Relaxed structures: Ba4Pd8SbS15

A second Sb atom was put on S sites at different distances from the first, in Sb-doped BaPd2S4. All runs used one cell of 28 atoms, in which the atoms and the lattice relaxed.

Ba4Pd8SbS15 (Cm), spin-polarized, relaxed in r2SCAN:
{"group": "Cm", "cell": {"a": 13.739, "b": 13.771, "c": 8.15, "beta": 123.81}, "sites": [["Ba", "2a", 0.2626, 0.5, 0.5102], ["Ba", "2a", 0.2797, 0, 0.4932], ["Ba", "4b", 0.4773, 0.2431, 0.4966], ["Pd", "2a", 0.1243, 0, 0.9859], ["Pd", "2a", 0.129, 0.5, 0.9951], ["Pd", "4b", 0.1227, 0.2507, 0.0094], ["Pd", "4b", 0.3734, 0.1248, 0.9963], ["Pd", "4b", 0.3754, 0.3735, 0.9972], ["S", "2a", 0.0192, 0.5, 0.4908], ["S", "2a", 0.4913, 0, 0.2108], ["S", "2a", 0.493, 0.5, 0.2077], ["S", "4b", 0.2291, 0.2505, 0.5048], ["S", "4b", 0.255, 0.2494, 0.782], ["S", "4b", 0.2614, 0.1268, 0.1324], ["S", "4b", 0.266, 0.373, 0.142], ["S", "4b", 0.484, 0.3754, 0.8575], ["S", "4b", 0.487, 0.122, 0.8625], ["Sb", "2a", 0.0382, 0, 0.5446]]}

Ba4Pd8SbS15 (Cm), spin-polarized, relaxed in PBEsol:
{"group": "Cm", "cell": {"a": 13.505, "b": 13.63, "c": 7.959, "beta": 123.29}, "sites": [["Ba", "2a", 0.2611, 0.5, 0.5126], ["Ba", "2a", 0.2782, 0, 0.4984], ["Ba", "4b", 0.4776, 0.2424, 0.4928], ["Pd", "2a", 0.1249, 0, 0.9863], ["Pd", "2a", 0.1302, 0.5, 0.9952], ["Pd", "4b", 0.1227, 0.2508, 0.0114], ["Pd", "4b", 0.3734, 0.1243, 0.9964], ["Pd", "4b", 0.3752, 0.3731, 0.9961], ["S", "2a", 0.0172, 0.5, 0.4961], ["S", "2a", 0.492, 0, 0.2113], ["S", "2a", 0.4942, 0.5, 0.2055], ["S", "4b", 0.2311, 0.2501, 0.4996], ["S", "4b", 0.254, 0.2486, 0.7817], ["S", "4b", 0.2616, 0.1266, 0.1367], ["S", "4b", 0.267, 0.3732, 0.1467], ["S", "4b", 0.4837, 0.375, 0.8516], ["S", "4b", 0.4875, 0.122, 0.86], ["Sb", "2a", 0.0346, 0, 0.5487]]}

Ba4Pd8SbS15 (Cm), spin-polarized, relaxed in r2SCAN+D3(BJ)-ATM:
{"group": "Cm", "cell": {"a": 13.672, "b": 13.696, "c": 8.079, "beta": 123.67}, "sites": [["Ba", "2a", 0.2632, 0.5, 0.5109], ["Ba", "2a", 0.2799, 0, 0.4951], ["Ba", "4b", 0.4774, 0.2429, 0.4943], ["Pd", "2a", 0.1238, 0, 0.9853], ["Pd", "2a", 0.1289, 0.5, 0.9939], ["Pd", "4b", 0.1229, 0.2507, 0.0112], ["Pd", "4b", 0.3734, 0.1246, 0.9964], ["Pd", "4b", 0.3751, 0.3733, 0.997], ["S", "2a", 0.0209, 0.5, 0.4948], ["S", "2a", 0.4925, 0, 0.2125], ["S", "2a", 0.4939, 0.5, 0.208], ["S", "4b", 0.2275, 0.2503, 0.5011], ["S", "4b", 0.2537, 0.2491, 0.7807], ["S", "4b", 0.2617, 0.1264, 0.1347], ["S", "4b", 0.2666, 0.3733, 0.1448], ["S", "4b", 0.4833, 0.3748, 0.8549], ["S", "4b", 0.4866, 0.1223, 0.8606], ["Sb", "2a", 0.0404, 0, 0.5483]]}

Ba2Pd4SbS7 (Cm), close pair, relaxed in r2SCAN:
{"group": "Cm", "cell": {"a": 13.614, "b": 13.811, "c": 8.071, "beta": 120.89}, "sites": [["Ba", "2a", 0.2669, 0.5, 0.504], ["Ba", "2a", 0.3009, 0, 0.5147], ["Ba", "4b", 0.4798, 0.2471, 0.4842], ["Pd", "2a", 0.1201, 0, 0.0007], ["Pd", "2a", 0.1272, 0.5, 0.9892], ["Pd", "4b", 0.1189, 0.249, 0.008], ["Pd", "4b", 0.3645, 0.3615, 0.9884], ["Pd", "4b", 0.3717, 0.121, 0.9937], ["S", "2a", 0.0251, 0.5, 0.4886], ["S", "2a", 0.4935, 0, 0.2056], ["S", "4b", 0.236, 0.2462, 0.5053], ["S", "4b", 0.2482, 0.2375, 0.7725], ["S", "4b", 0.2574, 0.3705, 0.141], ["S", "4b", 0.258, 0.1258, 0.1373], ["S", "4b", 0.4823, 0.3755, 0.8589], ["S", "4b", 0.49, 0.1237, 0.8605], ["Sb", "2a", 0.0705, 0, 0.5895], ["Sb", "2a", 0.4821, 0.5, 0.2078]]}

Ba2Pd4SbS7 (Cm), close pair, relaxed in PBEsol:
{"group": "Cm", "cell": {"a": 13.412, "b": 13.658, "c": 7.899, "beta": 120.67}, "sites": [["Ba", "2a", 0.2659, 0.5, 0.5055], ["Ba", "2a", 0.2999, 0, 0.5179], ["Ba", "4b", 0.4799, 0.2467, 0.4804], ["Pd", "2a", 0.1199, 0, 0.0005], ["Pd", "2a", 0.128, 0.5, 0.988], ["Pd", "4b", 0.1186, 0.2488, 0.0091], ["Pd", "4b", 0.3635, 0.3599, 0.9872], ["Pd", "4b", 0.372, 0.1203, 0.9943], ["S", "2a", 0.0254, 0.5, 0.4959], ["S", "2a", 0.4951, 0, 0.2071], ["S", "4b", 0.2368, 0.2452, 0.4998], ["S", "4b", 0.2466, 0.2359, 0.7716], ["S", "4b", 0.2577, 0.3705, 0.1443], ["S", "4b", 0.2584, 0.1256, 0.1406], ["S", "4b", 0.4808, 0.3751, 0.8537], ["S", "4b", 0.4902, 0.1238, 0.8584], ["Sb", "2a", 0.0702, 0, 0.5992], ["Sb", "2a", 0.4863, 0.5, 0.2072]]}

Ba2Pd4SbS7 (Cm), close pair, relaxed in r2SCAN+D3(BJ)-ATM:
{"group": "Cm", "cell": {"a": 13.557, "b": 13.729, "c": 8.005, "beta": 120.81}, "sites": [["Ba", "2a", 0.2671, 0.5, 0.506], ["Ba", "2a", 0.3006, 0, 0.5157], ["Ba", "4b", 0.4795, 0.2468, 0.482], ["Pd", "2a", 0.1199, 0, 0.9998], ["Pd", "2a", 0.1272, 0.5, 0.9876], ["Pd", "4b", 0.1192, 0.249, 0.0094], ["Pd", "4b", 0.3643, 0.3615, 0.9883], ["Pd", "4b", 0.3719, 0.121, 0.9938], ["S", "2a", 0.0264, 0.5, 0.4922], ["S", "2a", 0.4947, 0, 0.2073], ["S", "4b", 0.2343, 0.2465, 0.5018], ["S", "4b", 0.247, 0.2374, 0.7713], ["S", "4b", 0.2579, 0.3709, 0.1433], ["S", "4b", 0.2587, 0.1255, 0.1394], ["S", "4b", 0.4816, 0.3751, 0.8564], ["S", "4b", 0.4897, 0.1241, 0.8585], ["Sb", "2a", 0.0718, 0, 0.5934], ["Sb", "2a", 0.4841, 0.5, 0.2094]]}

Ba2Pd4SbS7 (P1), middle pair, relaxed in r2SCAN:
28
Lattice="4.2866 0.2345 6.7758 -6.7649 6.8781 0.2014 -6.9937 -7.1045 -0.1337" pbc="T T T"
Pd -3.46 -1.668 0.015
Pd -7.098 -3.695 0.085
Pd -6.886 -0.168 0.077
Pd -10.085 1.443 0.099
Pd -3.352 1.703 0.119
Pd -6.83 3.404 0.152
S -11.562 -0.202 0.929
S -4.656 3.417 1.031
Sb -4.68 -3.627 1.052
S -4.723 0.013 1.061
S -7.671 -1.899 1.473
S -7.442 5.198 1.556
Sb -9.671 1.758 3.005
S 0.182 -1.7 3.266
S -6.78 -1.945 3.352
Ba -3.079 -1.526 3.528
Ba 0.404 1.639 3.473
Ba -6.051 1.815 3.488
S -2.785 1.878 3.603
Ba -3.235 5.216 3.585
S -2.015 -4.983 5.251
S -1.934 1.862 5.514
S -4.878 -3.438 5.721
S -4.668 -0.122 5.741
S 2.182 0.262 5.766
S -4.724 3.641 6.05
Pd -6.148 -1.723 6.633
Pd -9.423 0.082 6.797

Ba2Pd4SbS7 (P1), middle pair, relaxed in PBEsol:
28
Lattice="4.22 0.2295 6.653 -6.6484 6.8189 0.1875 -6.8834 -7.0532 -0.1289" pbc="T T T"
Pd -3.413 -1.635 -0.006
Pd -7.015 -3.659 0.062
Pd -6.773 -0.146 0.074
Pd -9.905 1.437 0.106
Pd -3.285 1.693 0.091
Pd -6.721 3.375 0.139
S -11.351 -0.202 0.96
S -4.639 0.032 1.047
S -4.569 3.39 1.007
Sb -4.642 -3.567 1.068
S -7.546 -1.868 1.439
S -7.334 5.138 1.533
Sb -9.548 1.724 2.98
S -6.559 -1.995 3.281
S 0.206 -1.721 3.253
Ba 0.375 1.557 3.36
Ba -5.963 1.807 3.412
Ba -3.03 -1.52 3.463
S -2.773 1.856 3.497
Ba -3.163 5.14 3.526
S -1.943 -4.963 5.201
S -1.886 1.854 5.4
S -4.816 -3.414 5.548
S -4.596 -0.113 5.622
S 2.169 0.254 5.636
S -4.659 3.609 5.92
Pd -6.056 -1.709 6.498
Pd -9.252 0.056 6.696

Ba2Pd4SbS7 (P1), middle pair, relaxed in r2SCAN+D3(BJ)-ATM:
28
Lattice="4.2558 0.2313 6.723 -6.7296 6.8347 0.2065 -6.9627 -7.0656 -0.1184" pbc="T T T"
Pd -3.447 -1.656 0.007
Pd -7.07 -3.674 0.105
Pd -6.854 -0.165 0.088
Pd -10.041 1.433 0.112
Pd -3.331 1.692 0.124
Pd -6.796 3.381 0.156
S -11.509 -0.206 0.961
S -4.631 3.399 1.04
Sb -4.66 -3.596 1.075
S -4.699 0.01 1.073
S -7.652 -1.88 1.486
S -7.417 5.163 1.563
Sb -9.615 1.728 2.993
S 0.176 -1.697 3.264
S -6.765 -1.921 3.367
Ba 0.396 1.615 3.421
Ba -3.053 -1.527 3.528
Ba -6.032 1.789 3.458
S -2.773 1.856 3.556
Ba -3.213 5.174 3.58
S -1.998 -4.952 5.223
S -1.921 1.846 5.465
S -4.867 -3.424 5.672
S -4.659 -0.121 5.696
S 2.164 0.259 5.702
S -4.713 3.61 5.996
Pd -2.659 -6.761 6.562
Pd -6.136 -1.717 6.591

Ba2Pd4SbS7 (P1), far pair, spin-polarized, relaxed in r2SCAN:
28
Lattice="4.5579 0.1137 6.8979 -7.0977 6.9586 0.0086 -6.9068 -6.7671 -0.3362" pbc="T T T"
Pd -6.944 -3.276 -0.234
Pd -10.518 1.872 -0.035
S -11.908 0.117 0.651
S -4.855 0.055 0.712
S -4.83 -3.357 0.762
S -4.842 3.373 0.86
S -7.689 -1.629 1.268
Sb -7.849 4.977 1.613
Sb -9.471 2.403 2.741
Ba -6.203 -5.141 3.02
S -6.873 -1.598 3.185
S -2.679 1.865 3.307
Ba -3.686 -1.29 3.362
Ba -6.007 1.949 3.41
Ba -3.321 5.183 3.481
S 0.509 -1.777 3.641
S -1.629 -4.756 5.11
S -1.756 1.807 5.187
S -4.557 -3.119 5.701
S 2.426 0.151 5.858
S -4.665 0.293 5.883
S -4.602 3.674 5.969
Pd -2.37 -6.611 6.524
Pd -6.004 -1.469 6.571
Pd 1.051 -1.547 6.715
Pd -2.466 0.183 6.706
Pd 1.105 1.857 6.847
Pd -2.408 3.447 6.795

Ba2Pd4SbS7 (P1), far pair, spin-polarized, relaxed in PBEsol:
28
Lattice="4.4755 0.1092 6.7319 -7.0085 6.9024 0.0306 -6.8178 -6.7114 -0.301" pbc="T T T"
Pd -6.858 -3.238 -0.19
Pd -10.394 1.856 0.032
S -11.755 0.094 0.705
S -4.791 0.051 0.714
S -4.767 -3.307 0.8
S -4.775 3.345 0.856
S -7.607 -1.6 1.275
Sb -7.777 4.943 1.602
Sb -9.381 2.405 2.683
Ba -6.132 -5.107 2.963
S -6.768 -1.577 3.189
S -2.696 1.857 3.186
Ba -3.639 -1.265 3.321
Ba -5.958 1.925 3.328
Ba -3.279 5.124 3.435
S 0.525 -1.785 3.607
S -1.607 -4.726 5.042
S -1.748 1.789 5.06
S -4.521 -3.104 5.575
S 2.378 0.15 5.696
S -4.643 0.305 5.766
S -4.579 3.625 5.846
Pd -2.355 -6.558 6.394
Pd -5.957 -1.463 6.429
Pd 1.009 -1.539 6.543
Pd -2.466 0.19 6.567
Pd -2.405 3.391 6.643
Pd 1.079 1.833 6.695

Ba2Pd4SbS7 (P1), far pair, spin-polarized, relaxed in r2SCAN+D3(BJ)-ATM:
28
Lattice="4.5095 0.0983 6.8379 -7.0616 6.9175 0.0197 -6.8669 -6.7229 -0.2968" pbc="T T T"
Pd -6.907 -3.251 -0.2
Pd -3.43 1.733 -0.028
Pd -10.465 1.864 -0.002
S -11.843 0.114 0.71
S -4.828 0.052 0.745
S -4.803 -3.325 0.796
S -4.815 3.359 0.884
S -7.662 -1.613 1.302
Sb -7.83 4.946 1.612
Sb -9.432 2.365 2.735
Ba -6.176 -5.096 3.028
S -6.843 -1.581 3.217
S -2.668 1.844 3.266
Ba -3.642 -1.29 3.375
Ba -5.991 1.913 3.384
Ba -3.322 5.154 3.47
S 0.459 -1.757 3.644
S -1.623 -4.74 5.09
S -1.752 1.775 5.147
S -4.558 -3.118 5.667
S 2.39 0.142 5.794
S -4.666 0.285 5.847
S -4.603 3.632 5.916
Pd -2.378 -6.583 6.506
Pd -5.999 -1.471 6.541
Pd 1.02 -1.55 6.662
Pd -2.477 0.168 6.675
Pd -2.416 3.407 6.746
